Relaxed structures: Ga3AsSb2

In Ga3AsSb2, a fraction x of the Sb atoms was replaced by P. Every composition used one cell of 12 atoms with 4 of these sites, and the atoms and the lattice relaxed.

Ga3AsSbP (Cm), relaxed in PBEsol:
{"group": "Cm", "cell": {"a": 20.966, "b": 4.043, "c": 6.659, "beta": 90.01}, "sites": [["As", "2a", 0.1099, 0, 0.3708], ["As", "2a", 0.3884, 0.5, 0.8784], ["Ga", "2a", 0.0525, 0.5, 0.4767], ["Ga", "2a", 0.1196, 0, 0.0044], ["Ga", "2a", 0.2165, 0, 0.5196], ["Ga", "2a", 0.2757, 0.5, 0.9772], ["Ga", "2a", 0.3963, 0.5, 0.5058], ["Ga", "2a", 0.4394, 0, 0.0205], ["P", "2a", 0.2237, 0, 0.8733], ["P", "2a", 0.4444, 0, 0.3787], ["Sb", "2a", 0.0555, 0.5, 0.8712], ["Sb", "2a", 0.2781, 0.5, 0.3731]]}

Ga6As2SbP3 (Cm), relaxed in PBEsol:
{"group": "Cm", "cell": {"a": 20.59, "b": 3.964, "c": 6.531, "beta": 90.03}, "sites": [["As", "2a", 0.1087, 0, 0.3759], ["As", "2a", 0.393, 0.5, 0.874], ["Ga", "2a", 0.0518, 0.5, 0.5102], ["Ga", "2a", 0.1018, 0, 0.0002], ["Ga", "2a", 0.2251, 0, 0.4741], ["Ga", "2a", 0.2846, 0.5, 0.0146], ["Ga", "2a", 0.3901, 0.5, 0.4951], ["Ga", "2a", 0.4468, 0, 0.0093], ["P", "2a", 0.0522, 0.5, 0.8759], ["P", "2a", 0.2811, 0.5, 0.3729], ["P", "2a", 0.4439, 0, 0.3759], ["Sb", "2a", 0.2208, 0, 0.8714]]}

Ga3AsP2 (Cmc21), relaxed in PBEsol:
{"group": "Cmc2_1", "cell": {"a": 3.886, "b": 20.168, "c": 6.4}, "sites": [["As", "4a", 0, 0.1113, 0.6267], ["Ga", "4a", 0, 0.1112, 0.0094], ["Ga", "4a", 0, 0.2249, 0.4942], ["Ga", "4a", 0, 0.4471, 0.9949], ["P", "4a", 0, 0.2222, 0.1238], ["P", "4a", 0, 0.444, 0.6263]]}
